Relaxed structures: Hf3Zr3FeBi2

In Hf3Zr3FeBi2, every Fe atom was replaced by Co or Ru. Each began in the structure of Hf3Zr3FeBi2, and the atoms and the lattice relaxed within its symmetry.

Hf3Zr3FeBi2 (P-62m), relaxed in PBEsol (GPAW):
{"group": "P-62m", "cell": {"a": 7.808, "c": 3.602}, "sites": [["Bi", "2c", "1/3", "2/3", 0], ["Fe", "1b", 0, 0, 0.5], ["Hf", "3f", 0, 0.2336, 0], ["Zr", "3g", 0, 0.6107, 0.5]]}

Hf3Zr3FeBi2 (P-62m), relaxed in AM05 (VASP):
{"group": "P-62m", "cell": {"a": 7.805, "c": 3.591}, "sites": [["Bi", "2c", "1/3", "2/3", 0], ["Fe", "1b", 0, 0, 0.5], ["Hf", "3f", 0, 0.2328, 0], ["Zr", "3g", 0, 0.6108, 0.5]]}

Hf3Zr3FeBi2 (P-62m), relaxed in LDA (SIESTA):
{"group": "P-62m", "cell": {"a": 7.742, "c": 3.584}, "sites": [["Bi", "2c", "1/3", "2/3", 0], ["Fe", "1b", 0, 0, 0.5], ["Hf", "3f", 0, 0.2313, 0], ["Zr", "3g", 0, 0.6129, 0.5]]}

Hf3Zr3CoBi2 (P-62m), relaxed in PBEsol (GPAW):
{"group": "P-62m", "cell": {"a": 7.8, "c": 3.598}, "sites": [["Bi", "2c", "1/3", "2/3", 0], ["Co", "1b", 0, 0, 0.5], ["Hf", "3f", 0, 0.2339, 0], ["Zr", "3g", 0, 0.6071, 0.5]]}

Hf3Zr3CoBi2 (P-62m), relaxed in AM05 (VASP):
{"group": "P-62m", "cell": {"a": 7.798, "c": 3.586}, "sites": [["Bi", "2c", "1/3", "2/3", 0], ["Co", "1b", 0, 0, 0.5], ["Hf", "3f", 0, 0.2333, 0], ["Zr", "3g", 0, 0.6071, 0.5]]}

Hf3Zr3CoBi2 (P-62m), relaxed in LDA (SIESTA):
{"group": "P-62m", "cell": {"a": 7.731, "c": 3.585}, "sites": [["Bi", "2c", "1/3", "2/3", 0], ["Co", "1b", 0, 0, 0.5], ["Hf", "3f", 0, 0.2314, 0], ["Zr", "3g", 0, 0.6101, 0.5]]}

Hf3Zr3RuBi2 (P-62m), relaxed in PBEsol (GPAW):
{"group": "P-62m", "cell": {"a": 7.88, "c": 3.613}, "sites": [["Bi", "2c", "1/3", "2/3", 0], ["Hf", "3f", 0, 0.2432, 0], ["Ru", "1b", 0, 0, 0.5], ["Zr", "3g", 0, 0.604, 0.5]]}

Hf3Zr3RuBi2 (P-62m), relaxed in AM05 (VASP):
{"group": "P-62m", "cell": {"a": 7.874, "c": 3.606}, "sites": [["Bi", "2c", "1/3", "2/3", 0], ["Hf", "3f", 0, 0.2425, 0], ["Ru", "1b", 0, 0, 0.5], ["Zr", "3g", 0, 0.6041, 0.5]]}

Hf3Zr3RuBi2 (P-62m), relaxed in LDA (SIESTA):
{"group": "P-62m", "cell": {"a": 7.814, "c": 3.607}, "sites": [["Bi", "2c", "1/3", "2/3", 0], ["Hf", "3f", 0, 0.2415, 0], ["Ru", "1b", 0, 0, 0.5], ["Zr", "3g", 0, 0.606, 0.5]]}
